CaMg2PdPt (Cmcm)

CaMg2PdPt was built from CaMg2Pt2 (I4/mmm) by replacing 50% of the Pt by Pd in an ordered pattern.

Method
We optimised the atoms and lattice with plane-wave r2SCAN in our DFT code, keeping the symmetry. For comparison we relaxed it with the hybrid HSE06 (our DFT code), PBEsol (our DFT code) and the machine-learned potential PET-OMat-S.

Computing times, on virtual CPUs of a shared Intel Xeon server
Method | k-points | One run
r2SCAN (our DFT code) | 6×6×6 | 1.8 min on 4 CPUs
r2SCAN (VASP) | 6×6×6 | not given
PBEsol (our DFT code) | 6×6×6 | 2.2 min on 2 CPUs
r2SCAN+SOC (our DFT code) | 6×6×6 | 3.7 min on 4 CPUs
HSE06 (our DFT code) | 6×6×6 | 3.3 min on 8 CPUs
PET-OMat-S | n/a | under 1 s on 1 CPU
One run is the wall time to compute the 10-atom cell from scratch, at fixed geometry with those k-points, plus any analysis of its bands, orbitals and charges, which differs between methods.

HSE06 tends to make a metal's bands too wide and its moments too large, so a GGA is often nearer to measurement. The density of states is a broadened average over interpolated bands, and can be 20% or more from the value at the Fermi level itself.

Structure
data_CaMg2PdPt
_symmetry_space_group_name_H-M 'Cmcm'
_symmetry_Int_Tables_number 63
_cell_length_a 5.895
_cell_length_b 11.858
_cell_length_c 5.895
_cell_angle_alpha 90
_cell_angle_beta 90
_cell_angle_gamma 90
loop_
_atom_site_label
_atom_site_fract_x
_atom_site_fract_y
_atom_site_fract_z
Mg1 0.2472 0 0
Ca1 0 0.7485 0.25
Pt1 0 0.1407 0.25
Pd1 0 0.361 0.25

Properties
Property | r2SCAN | HSE06 | PBEsol | PET-OMat-S
Formation energy (eV/atom) | −0.713 | −0.763 | −0.630 | −0.689
Volume per atom (Å³) | 20.60 | 20.85 | 20.32 | 21.15
Bulk modulus (GPa) | n/a | n/a | 72 | 65
Density of states within 0.4 eV of E_F (states/eV per atom) | 0.34 | 0.30 | 0.35 | n/a
Shear modulus (GPa) | n/a | n/a | 24 | 22
Debye temperature from elasticity (K) | n/a | n/a | 240 | 227

It has no band gap in r2SCAN. It has none in HSE06 either.

Stability
At 0 K, r2SCAN finds no imaginary vibration at the zone centre.